Relaxed structures: TaMoS4

Biaxial strain was applied to TaMoS4 in the (0001) plane. Positive strain is tensile. The atoms and the rest of the lattice relaxed, so that the only stress is the imposed one.

TaMoS4 (P-6m2), -0.75% biaxial strain in the (0001) plane, relaxed in rev-vdW-DF2 (VASP):
{"group": "P-6m2", "cell": {"a": 3.222, "c": 12.265}, "sites": [["Mo", "1b", 0, 0, 0.5], ["S", "2g", 0, 0, 0.1305], ["S", "2h", "1/3", "2/3", 0.3737], ["Ta", "1c", "1/3", "2/3", 0]]}

TaMoS4 (P-6m2), -0.75% biaxial strain in the (0001) plane, relaxed in LDA (SIESTA):
{"group": "P-6m2", "cell": {"a": 3.171, "c": 11.89}, "sites": [["Mo", "1b", 0, 0, 0.5], ["S", "2g", 0, 0, 0.1336], ["S", "2h", "1/3", "2/3", 0.3702], ["Ta", "1c", "1/3", "2/3", 0]]}

TaMoS4 (P-6m2), +0.75% biaxial strain in the (0001) plane, relaxed in rev-vdW-DF2 (VASP):
{"group": "P-6m2", "cell": {"a": 3.271, "c": 12.205}, "sites": [["Mo", "1b", 0, 0, 0.5], ["S", "2g", 0, 0, 0.1298], ["S", "2h", "1/3", "2/3", 0.3744], ["Ta", "1c", "1/3", "2/3", 0]]}

TaMoS4 (P-6m2), +0.75% biaxial strain in the (0001) plane, relaxed in LDA (SIESTA):
{"group": "P-6m2", "cell": {"a": 3.219, "c": 11.83}, "sites": [["Mo", "1b", 0, 0, 0.5], ["S", "2g", 0, 0, 0.1328], ["S", "2h", "1/3", "2/3", 0.3709], ["Ta", "1c", "1/3", "2/3", 0]]}

TaMoS4 (P-6m2), +1.5% biaxial strain in the (0001) plane, relaxed in rev-vdW-DF2 (VASP):
{"group": "P-6m2", "cell": {"a": 3.295, "c": 12.175}, "sites": [["Mo", "1b", 0, 0, 0.5], ["S", "2g", 0, 0, 0.1294], ["S", "2h", "1/3", "2/3", 0.3747], ["Ta", "1c", "1/3", "2/3", 0]]}

TaMoS4 (P-6m2), +1.5% biaxial strain in the (0001) plane, relaxed in r2SCAN+rVV10 (VASP):
{"group": "P-6m2", "cell": {"a": 3.304, "c": 12.275}, "sites": [["Mo", "1b", 0, 0, 0.5], ["S", "2g", 0, 0, 0.1271], ["S", "2h", "1/3", "2/3", 0.3766], ["Ta", "1c", "1/3", "2/3", 0]]}

TaMoS4 (P-6m2), +1.5% biaxial strain in the (0001) plane, relaxed in LDA (SIESTA):
{"group": "P-6m2", "cell": {"a": 3.243, "c": 11.799}, "sites": [["Mo", "1b", 0, 0, 0.5], ["S", "2g", 0, 0, 0.1324], ["S", "2h", "1/3", "2/3", 0.3712], ["Ta", "1c", "1/3", "2/3", 0]]}

TaMoS4 (P-6m2), +1.5% biaxial strain in the (0001) plane, other dimensions held, relaxed in rev-vdW-DF2 (VASP):
{"group": "P-6m2", "cell": {"a": 3.295, "c": 12.231}, "sites": [["Mo", "1b", 0, 0, 0.5], ["S", "2g", 0, 0, 0.1289], ["S", "2h", "1/3", "2/3", 0.3752], ["Ta", "1c", "1/3", "2/3", 0]]}

TaMoS4 (P-6m2), +1.5% biaxial strain in the (0001) plane, other dimensions held, relaxed in LDA (SIESTA):
{"group": "P-6m2", "cell": {"a": 3.243, "c": 11.854}, "sites": [["Mo", "1b", 0, 0, 0.5], ["S", "2g", 0, 0, 0.1319], ["S", "2h", "1/3", "2/3", 0.3717], ["Ta", "1c", "1/3", "2/3", 0]]}
